Relaxed structures: InAl5N6

Shear strain was applied to InAl5N6 between [0001] and [11-20]. The strain is the decrease of the right angle between them, in hundredths of a radian. Indices refer to the conventional cell of the ordered crystal (P3m1). Only the atoms relaxed in the strained cells.

InAl5N6 (P3m1), +1.8% shear strain between [0001] and [11-20], relaxed in PBEsol (VASP):
12
Lattice="0.0143 1.5873 -2.7494 0.0143 1.5873 2.7494 15.4561 0.1391 0" pbc="T T T"
Al 0.223 1.61 -0.917
N 2.12 1.623 -0.917
Al 5.171 1.634 -0.916
N 7.065 1.648 -0.916
Al 10.114 1.659 -0.916
N 11.99 1.684 -0.917
Al 2.683 0.034 0
N 4.578 0.048 0
N 15.101 0.163 0
Al 7.659 3.234 0
N 9.554 3.248 0
In 12.941 3.265 0

InAl5N6 (P3m1), +3.6% shear strain between [0001] and [11-20], relaxed in PBEsol (VASP):
12
Lattice="0.0286 1.5873 -2.7494 0.0286 1.5873 2.7494 15.4561 0.2782 0" pbc="T T T"
Al 0.237 1.634 -0.917
N 2.134 1.658 -0.917
Al 5.185 1.68 -0.916
N 7.08 1.709 -0.917
Al 10.129 1.73 -0.916
N 12.004 1.78 -0.918
Al 2.683 0.068 0
N 4.578 0.096 0.001
N 15.1 0.327 0.001
Al 7.688 3.293 0
N 9.582 3.321 0.001
In 12.97 3.355 -0.001

InAl5N6 (P3m1), +5.4% shear strain between [0001] and [11-20], relaxed in PBEsol (VASP):
12
Lattice="0.0429 1.5873 -2.7494 0.0429 1.5873 2.7494 15.4561 0.4173 0" pbc="T T T"
Al 0.251 1.658 -0.918
N 2.148 1.694 -0.918
Al 5.2 1.727 -0.916
N 7.094 1.769 -0.917
Al 10.144 1.801 -0.916
N 12.019 1.876 -0.919
Al 2.683 0.102 0
N 4.577 0.144 0.001
N 15.097 0.491 0.001
Al 7.717 3.352 0.001
N 9.611 3.393 0.002
In 13 3.444 -0.001
